Relaxed structures: ZrSiO4

Hydrostatic pressure was applied to ZrSiO4. The atoms and the lattice relaxed at each pressure.

ZrSiO4 (Cmmm), at 3 GPa, relaxed in PBEsol (GPAW):
{"group": "Cmmm", "cell": {"a": 6.349, "b": 6.519, "c": 2.949}, "sites": [["O", "4g", 0.2216, 0, 0], ["O", "4j", 0, 0.3216, 0.5], ["Si", "2b", 0, 0.5, 0], ["Zr", "2d", 0, 0, 0.5]]}

ZrSiO4 (Cmmm), at 6 GPa, relaxed in PBEsol (GPAW):
{"group": "Cmmm", "cell": {"a": 6.327, "b": 6.49, "c": 2.939}, "sites": [["O", "4g", 0.2219, 0, 0], ["O", "4j", 0, 0.3214, 0.5], ["Si", "2b", 0, 0.5, 0], ["Zr", "2d", 0, 0, 0.5]]}

ZrSiO4 (Cmmm), at 12 GPa, relaxed in PBEsol (GPAW):
{"group": "Cmmm", "cell": {"a": 6.285, "b": 6.436, "c": 2.921}, "sites": [["O", "4g", 0.2225, 0, 0], ["O", "4j", 0, 0.3212, 0.5], ["Si", "2b", 0, 0.5, 0], ["Zr", "2d", 0, 0, 0.5]]}
